Relaxed structures: TaPd6Al

In TaPd6Al, a fraction x of the Pd atoms was replaced by Ni. Every composition used one cell of 16 atoms with 12 of these sites, and the atoms and the lattice relaxed.

Ta2NiPd11Al2 (I4/mmm), relaxed in PBEsol (VASP):
{"group": "I4/mmm", "cell": {"a": 5.456, "c": 15.434}, "sites": [["Al", "4d", 0, 0.5, 0.25], ["Ni", "2a", 0, 0, 0], ["Pd", "2b", 0, 0, 0.5], ["Pd", "4e", 0, 0, 0.2509], ["Pd", "16m", 0.2475, 0.2475, 0.1225], ["Ta", "4c", 0, 0.5, 0]]}

TaNi3Pd3Al (Fmm2), relaxed in PBEsol (VASP):
{"group": "Fmm2", "cell": {"a": 7.474, "b": 7.491, "c": 14.952}, "sites": [["Al", "8b", 0.25, 0.25, 0.25], ["Ni", "4a", 0, 0, 0.0019], ["Ni", "4a", 0, 0, 0.7487], ["Ni", "8c", 0, 0.2477, 0.8768], ["Ni", "8d", 0.2487, 0, 0.1231], ["Pd", "4a", 0, 0, 0.2515], ["Pd", "4a", 0, 0, 0.498], ["Pd", "8c", 0, 0.2486, 0.6266], ["Pd", "8d", 0.2395, 0, 0.8735], ["Ta", "8b", 0.25, 0.25, 0]]}

TaNi5PdAl (P4/mmm), relaxed in r2SCAN (VASP):
{"group": "P4/mmm", "cell": {"a": 3.722, "c": 6.982}, "sites": [["Al", "1b", 0, 0, 0.5], ["Ni", "1d", 0.5, 0.5, 0.5], ["Ni", "4i", 0, 0.5, 0.2626], ["Pd", "1c", 0.5, 0.5, 0], ["Ta", "1a", 0, 0, 0]]}

TaNi5PdAl (P4/mmm), relaxed in PBEsol (VASP):
{"group": "P4/mmm", "cell": {"a": 3.701, "c": 6.994}, "sites": [["Al", "1b", 0, 0, 0.5], ["Ni", "1d", 0.5, 0.5, 0.5], ["Ni", "4i", 0, 0.5, 0.2609], ["Pd", "1c", 0.5, 0.5, 0], ["Ta", "1a", 0, 0, 0]]}

TaNi6Al (P4/mmm), relaxed in PBEsol (VASP):
{"group": "P4/mmm", "cell": {"a": 3.584, "c": 7.087}, "sites": [["Al", "1b", 0, 0, 0.5], ["Ni", "1c", 0.5, 0.5, 0], ["Ni", "1d", 0.5, 0.5, 0.5], ["Ni", "4i", 0, 0.5, 0.2537], ["Ta", "1a", 0, 0, 0]]}
